Computed properties of Nb3Co2Al3 (P-62m)

This crystal was modelled from Ti3Co2Al3 (P-62m) by replacing Ti by Nb.

r2SCAN: meta-GGA DFT (our DFT code), gave the structure
HSE06: hybrid DFT (our DFT code), relaxed for itself
PBEsol: plane-wave DFT (our DFT code), relaxed for itself

Computing times, on virtual CPUs of a shared AMD EPYC server
Method | k-points | One run
r2SCAN (our DFT code) | 7×7×13 | 86 s on 2 CPUs
PBEsol (our DFT code) | 7×7×13 | 88 s on 1 CPU
r2SCAN+rVV10 (our DFT code) | 7×7×13 | 1.8 min on 1 CPU
HSE06 (our DFT code) | 6×6×11 | 74 s on 12 CPUs
One run is the wall time to compute the 8-atom cell from scratch, at fixed geometry with those k-points, plus any analysis of its bands, orbitals and charges, which differs between methods.

A machine-learned potential finds that this structure, once disturbed, distorts and gains at least 28 meV per atom. r2SCAN tends to overstate a metal's moments. HSE06 tends to make a metal's bands too wide and its moments too large, so a GGA is often nearer to measurement. The density of states is a broadened average over interpolated bands, and can be 20% or more from the value at the Fermi level itself. The spins were started parallel, and another order may lie lower.

Hexagonal, P-62m (No. 189), with a = 6.846 Å, c = 3.032 Å
Al 3g (0, 0.2365, 1/2)
Nb 3f (0, 0.5887, 0)
Co 2d (1/3, 2/3, 1/2)

At 0 K, PBEsol finds no imaginary vibration at the zone centre, though HSE06 finds it unstable, with imaginary vibration at the zone centre (down to 638i cm⁻¹).

Formation energy (eV/atom): r2SCAN gives −0.284, HSE06 gives −0.286, PBEsol gives −0.281
Spin moment per atom (μB): r2SCAN gives 0.28, HSE06 gives 0.30, PBEsol gives 0.21
Volume per atom (Å³): r2SCAN gives 15.38, HSE06 gives 15.40, PBEsol gives 15.03
Bulk modulus (GPa): r2SCAN gives 163, PBEsol gives 169
Density of states at E_F (states/eV per atom): r2SCAN gives 0.35, HSE06 gives 0.27, PBEsol gives 0.71

It has no band gap in r2SCAN, and the states at the Fermi level are mainly Nb d and Co d. It has none in HSE06 either. All-electron LDA in the program FLEUR disagrees on the density of states at E_F, giving 1.06 states/eV per atom.